In2PAs (P213)

The starting structure is that of GaAs (Pa-3), with half of the As replaced by P and Ga replaced by In in one ordered arrangement.

The geometry is from PBE (Quantum ESPRESSO, 50 Ry cutoff) under symmetry constraints. Values from the machine-learned potential PET-OMat-S follow a separate relaxation.

Computing times, on virtual CPUs of a shared server
Method | k-points | One run
PBE (Quantum ESPRESSO) | 4×4×4 | 2.5 min on 6 CPUs
r2SCAN (VASP) | 4×4×4 | not given
PET-OMat-S | n/a | under 1 s on 1 CPU
One run is the wall time to compute the 16-atom cell from scratch, at fixed geometry with those k-points, plus any analysis of its bands, orbitals and charges, which differs between methods.

The formation energy's elemental references include orthorhombic P. The hardness isn't simulated, but is estimated as 0.151 times the shear modulus, by Teter's empirical rule. In tests on known covalent crystals, that was typically within 20% of the measured hardness, and at times 50% off. It leaves out the hardening of real samples by alloying, dopants and other defects.

Property | Method and value
Formation energy (eV/atom) | PBE gives −0.113, PET-OMat-S gives −0.107
Bulk modulus (GPa) | PBE gives 51, PET-OMat-S gives 50
Vickers hardness estimate (GPa) | PBE gives 4.3, PET-OMat-S gives 3.9
Shear modulus (GPa) | PBE gives 28, PET-OMat-S gives 26

The tight-binding model GFN1-xTB disagrees on the Vickers hardness estimate, giving 2.5 GPa.

A sample of this composition has been made, with a cell that fits F-43m (quoted by Kekelidze et al., 2022).

At 0 K, PBE finds no imaginary vibration at the zone centre.

{"space_group": "P213 (No. 198)", "abc_angstrom": [7.419, 7.419, 7.419], "angles": [90, 90, 90], "sites": [["P", "4a", 0.1364, 0.1364, 0.1364], ["As", "4a", 0.1399, 0.3601, 0.6399], ["In", "4a", 0.3351, 0.3351, 0.3351], ["In", "4a", 0.1546, 0.8454, 0.3454]]}